Relaxed structures: Li2Fe2PAs

One point defect at a time was put into strained Li2Fe2PAs: Fe-on-Li antisite (next to 1 As, 4 Fe and 4 P); Fe-on-P antisite. The perfect cell has 24 atoms. Its lattice was held, and the atoms relaxed.

Li2Fe2PAs (Cmm2), under +1% of biaxial strain in the (110) plane, relaxed in PBEsol (Quantum ESPRESSO):
{"group": "Cmm2", "cell": {"a": 5.198, "b": 5.29, "c": 6.046}, "sites": [["As", "2a", 0, 0, 0.2799], ["Fe", "4c", 0.25, 0.25, 0.5107], ["Li", "2a", 0, 0, 0.8377], ["Li", "2b", 0, 0.5, 0.1589], ["P", "2b", 0, 0.5, 0.702]]}

A neutral Fe-on-Li antisite (next to 1 As, 4 Fe and 4 P) in Li2Fe2PAs (Cmm2), under +1% of biaxial strain in the (110) plane, 24-atom cell, spin-polarized, relaxed in PBEsol (Quantum ESPRESSO):
{"group": "Fmm2", "cell": {"a": 10.396, "b": 10.58, "c": 12.091}, "sites": [["As", "4a", 0, 0, 0.3585], ["As", "4a", 0, 0, 0.8648], ["As", "8b", 0.25, 0.25, 0.3608], ["Fe", "4a", 0, 0, 0.1045], ["Fe", "16e", 0.1248, 0.1248, 0.7446], ["Fe", "16e", 0.1255, 0.1252, 0.2415], ["Li", "4a", 0, 0, 0.5798], ["Li", "8b", 0.25, 0.25, 0.0796], ["Li", "8c", 0, 0.2491, 0.9204], ["Li", "8d", 0.2491, 0, 0.9206], ["P", "8c", 0, 0.25, 0.1464], ["P", "8d", 0.2499, 0, 0.146]]}

A neutral Fe-on-P antisite in Li2Fe2PAs (Cmm2), under +1% of biaxial strain in the (110) plane, 24-atom cell, spin-polarized, relaxed in PBEsol (Quantum ESPRESSO):
{"group": "Fmm2", "cell": {"a": 10.396, "b": 10.58, "c": 12.091}, "sites": [["As", "8c", 0, 0.2463, 0.6142], ["As", "8d", 0.2478, 0, 0.6136], ["Fe", "4a", 0, 0, 0.883], ["Fe", "16e", 0.1235, 0.1248, 0.9952], ["Fe", "16e", 0.1261, 0.1257, 0.4963], ["Li", "4a", 0, 0, 0.1704], ["Li", "4a", 0, 0, 0.6582], ["Li", "8b", 0.25, 0.25, 0.1741], ["Li", "8c", 0, 0.241, 0.331], ["Li", "8d", 0.2408, 0, 0.3309], ["P", "4a", 0, 0, 0.4011], ["P", "8b", 0.25, 0.25, 0.3969]]}
